Relaxed structures: CaPd2Ge2

In CaPd2Ge2, every Ca atom was replaced by Sr or La. Each began in the structure of CaPd2Ge2, and the atoms and the lattice relaxed within its symmetry.

CaPd2Ge2 (I4/mmm), relaxed in r2SCAN (VASP):
{"group": "I4/mmm", "cell": {"a": 4.289, "c": 10.198}, "sites": [["Ca", "2a", 0, 0, 0], ["Ge", "4e", 0, 0, 0.377], ["Pd", "4d", 0, 0.5, 0.25]]}

CaPd2Ge2 (I4/mmm), relaxed in SCAN (VASP):
{"group": "I4/mmm", "cell": {"a": 4.305, "c": 9.99}, "sites": [["Ca", "2a", 0, 0, 0], ["Ge", "4e", 0, 0, 0.3736], ["Pd", "4d", 0, 0.5, 0.25]]}

CaPd2Ge2 (I4/mmm), relaxed in PBE (CP2K):
{"group": "I4/mmm", "cell": {"a": 4.399, "c": 10.156}, "sites": [["Ca", "2a", 0, 0, 0], ["Ge", "4e", 0, 0, 0.3742], ["Pd", "4d", 0, 0.5, 0.25]]}

SrPd2Ge2 (I4/mmm), relaxed in r2SCAN (VASP):
{"group": "I4/mmm", "cell": {"a": 4.398, "c": 10.311}, "sites": [["Ge", "4e", 0, 0, 0.3702], ["Pd", "4d", 0, 0.5, 0.25], ["Sr", "2a", 0, 0, 0]]}

SrPd2Ge2 (I4/mmm), relaxed in SCAN (VASP):
{"group": "I4/mmm", "cell": {"a": 4.39, "c": 10.204}, "sites": [["Ge", "4e", 0, 0, 0.3674], ["Pd", "4d", 0, 0.5, 0.25], ["Sr", "2a", 0, 0, 0]]}

LaPd2Ge2 (I4/mmm), relaxed in LDA (GPAW):
{"group": "I4/mmm", "cell": {"a": 4.303, "c": 9.988}, "sites": [["Ge", "4e", 0, 0, 0.3757], ["La", "2a", 0, 0, 0], ["Pd", "4d", 0, 0.5, 0.25]]}

LaPd2Ge2 (I4/mmm), relaxed in SCAN (VASP):
{"group": "I4/mmm", "cell": {"a": 4.37, "c": 10.032}, "sites": [["Ge", "4e", 0, 0, 0.3741], ["La", "2a", 0, 0, 0], ["Pd", "4d", 0, 0.5, 0.25]]}

SrPd2Ge2 (I4/mmm), held on the lattice of CaPd2Ge2, relaxed in r2SCAN (VASP):
{"group": "I4/mmm", "cell": {"a": 4.289, "c": 10.198}, "sites": [["Ge", "4e", 0, 0, 0.3744], ["Pd", "4d", 0, 0.5, 0.25], ["Sr", "2a", 0, 0, 0]]}

SrPd2Ge2 (I4/mmm), held on the lattice of CaPd2Ge2, relaxed in PBEsol (VASP):
{"group": "I4/mmm", "cell": {"a": 4.254, "c": 10.158}, "sites": [["Ge", "4e", 0, 0, 0.3751], ["Pd", "4d", 0, 0.5, 0.25], ["Sr", "2a", 0, 0, 0]]}

SrPd2Ge2 (I4/mmm), held on the lattice of CaPd2Ge2, relaxed in SCAN (VASP):
{"group": "I4/mmm", "cell": {"a": 4.296, "c": 10.026}, "sites": [["Ge", "4e", 0, 0, 0.372], ["Pd", "4d", 0, 0.5, 0.25], ["Sr", "2a", 0, 0, 0]]}
